Relaxed structures: ScSe

In ScSe, every Se atom was replaced by N, P, S or Te. Each began in the structure of ScSe, and the atoms and the lattice relaxed within its symmetry.

ScTe (Fm-3m), unstable to distortion according to a learned potential, relaxed in PBEsol (VASP):
{"group": "Fm-3m", "cell": {"a": 5.809}, "sites": [["Sc", "4a", 0, 0, 0], ["Te", "4b", 0, 0, 0.5]]}

ScTe (Fm-3m), held on the lattice of ScSe, relaxed in PBEsol (VASP):
{"group": "Fm-3m", "cell": {"a": 5.402}, "sites": [["Sc", "4a", 0, 0, 0], ["Te", "4b", 0, 0, 0.5]]}
